Tetragonal TiCoIrCu from first principles

This crystal was built from TiCoNiAl (F-43m) by rearranging the Al and Ti atoms into a pattern of space group P4222, then replacing Ni by Ir, then replacing Al by Cu.

The DFT code relaxed the cell in r2SCAN, with the DFT code's soft PAW datasets, plane waves to 500 eV, Gaussian smearing of 0.1 eV. A copy was also relaxed with PBEsol.

Computing times, on virtual CPUs of a shared AMD EPYC server
Method | k-points | One run
r2SCAN | 5×5×5 | 2 min on 2 CPUs
PBEsol | 5×5×5 | 2.4 min on 1 CPU
r2SCAN+rVV10 | 5×5×5 | 2 min on 4 CPUs
PBEsol+DMFT (w2dynamics) | 6×6×6 | not given
One run is the wall time to compute the 16-atom cell from scratch, at fixed geometry with those k-points, plus any analysis of its bands, orbitals and charges, which differs between methods. DMFT's k-points and times are for primitive cells, which can have fewer atoms, and one run covers its bands and all the iterations of its loop.

r2SCAN tends to overstate a metal's moments. The density of states is a broadened average over interpolated bands, and can be 20% or more from the value at the Fermi level itself. Bulk TiCoIrCu was computed with parallel spins. At its relaxed geometry under PBEsol, one antiparallel start ends within 15 meV per magnetic atom, so the true order is left open. That test may not hold for r2SCAN, which finds much larger moments.

The crystal is tetragonal (P4222). Its primitive cell in fractional coordinates:
a, b, c = 5.933, 5.933, 5.983 Å; α, β, γ = 90°, 90°, 90°
Cu 0.5 0.5 0.5
Cu 0.5 0 0
Cu 0 0 0
Cu 0.5 0 0.5
Ti 0 0.5 0
Ti 0 0 0.5
Ti 0 0.5 0.5
Ti 0.5 0.5 0
Co 0.259 0.759 0.75
Co 0.259 0.241 0.25
Co 0.741 0.759 0.25
Co 0.741 0.241 0.75
Ir 0.7527 0.2527 0.25
Ir 0.7527 0.7473 0.75
Ir 0.2473 0.2527 0.75
Ir 0.2473 0.7473 0.25

Method | Formation energy (eV/atom) | Spin moment per atom (μB) | Volume per atom (Å³) | Density of states within 0.4 eV of E_F (states/eV per atom)
r2SCAN | −0.310 | 0.28 | 13.16 | 0.68
PBEsol | −0.280 | 0.12 | 12.70 | 0.83

It has no band gap in r2SCAN. The hybrid HSE12s in a DFT program has no result, as its electronic state failed the program's own checks. The hybrid HSE06 in a DFT program has no result, as its electronic state failed the program's own checks. Dynamical mean-field theory (PBEsol+DMFT in w2dynamics; U = 7.3 eV and J = 0.88 eV on Co d; U = 3.7 eV and J = 0.57 eV on Ti d) describes the paramagnet at 600 K. Such results depend on U and J. The paramagnet is a Fermi liquid. It has a mass enhancement of 1.6 and no large unscreened d moment.

At 0 K, the machine-learned potential PET-OMat-S finds it unstable, with imaginary vibration at the zone centre (down to 34i cm⁻¹).